VMoPt4 (C2/m)

The starting structure is that of VNi2 (Immm), with half of the V replaced by Mo and Ni replaced by Pt in one ordered arrangement.

Method
VASP relaxed the cell in PBE, with PBE PAW potentials (V_sv, Mo_sv, Pt), a 500 eV cutoff, Gaussian smearing of 0.1 eV. A copy was also relaxed with the machine-learned potential MACE-MPA-0.

Computing times, on virtual CPUs of a shared server
Method | k-points | One run
PBE (VASP) | 13×13×13 | 4.3 min on 8 CPUs
MACE-MPA-0 | n/a | under 1 s on 1 CPU
One run is the wall time to compute the 6-atom cell from scratch, at fixed geometry with those k-points, plus any analysis of its bands, orbitals and charges, which differs between methods.

The density of states is a broadened average over interpolated bands, and can be 20% or more from the value at the Fermi level itself.

Structure
data_VMoPt4
_symmetry_space_group_name_H-M 'C2/m'
_symmetry_Int_Tables_number 12
_cell_length_a 9.239
_cell_length_b 2.758
_cell_length_c 7.814
_cell_angle_alpha 90
_cell_angle_beta 114.97
_cell_angle_gamma 90
loop_
_atom_site_label
_atom_site_fract_x
_atom_site_fract_y
_atom_site_fract_z
V1 0 0 0.5
Mo1 0 0 0
Pt1 0.6607 0 0.3343
Pt2 0.3368 0 0.1721

Properties
Formation energy (eV/atom): PBE gives −0.471, MACE-MPA-0 gives −0.450
Volume per atom (Å³): PBE gives 15.04, MACE-MPA-0 gives 15.09
Bulk modulus (GPa): MACE-MPA-0 gives 268
Density of states at E_F (states/eV per atom): PBE gives 0.65

It has no band gap in PBE, and the states at the Fermi level are mainly Pt d, V d and Mo d.

Stability
At 0 K, MACE-MPA-0 finds no imaginary vibration in a supercell of 48 atoms.